Rh2CdGe3 (Fmm2)

Rh2CdGe3 was modelled from Rh2CdPb3 (Fmm2; itself made from RhPb2 by substitution) by replacing Pb by Ge.

We optimised the atoms and lattice with plane-wave PBE in Quantum ESPRESSO, keeping the symmetry. For comparison we relaxed it with the machine-learned potential SevenNet-0 and LDA (VASP).

Computing times, on virtual CPUs of a shared server
Method | k-points | One run
PBE (Quantum ESPRESSO) | 8×8×8 | 2.4 min on 4 CPUs
LDA (VASP) | 8×8×8 | not given
SCAN (VASP) | 8×8×8 | not given
SevenNet-0 | n/a | under 1 s on 1 CPU
One run is the wall time to compute the 6-atom cell from scratch, at fixed geometry with those k-points, plus any analysis of its bands, orbitals and charges, which differs between methods.

The density of states is a broadened average over interpolated bands, and can be 20% or more from the value at the Fermi level itself.

The crystal is orthorhombic (Fmm2). Its primitive cell in extended XYZ format, in Å:
6
Lattice="0 4.44 4.1131 2.7962 0 4.1131 2.7962 4.44 0" pbc="T T T"
Rh 1.398 2.22 1.98
Rh 4.194 6.66 6.094
Cd 2.796 4.44 6.978
Ge 2.796 4.44 1.516
Ge 2.796 3.054 4.056
Ge 2.796 5.826 4.056

Property | PBE | SevenNet-0 | LDA
Formation energy (eV/atom) | −0.232 | −0.379 | −0.271
Volume per atom (Å³) | 17.02 | 17.00 | 16.02
Bulk modulus (GPa) | n/a | 133 | n/a
Density of states within 0.4 eV of E_F (states/eV per atom) | 0.47 | n/a | 0.44

It has no band gap in PBE, and the states at the Fermi level are mainly Ge p and Rh d.

At 0 K, SevenNet-0 finds no imaginary vibration in a supercell of 48 atoms.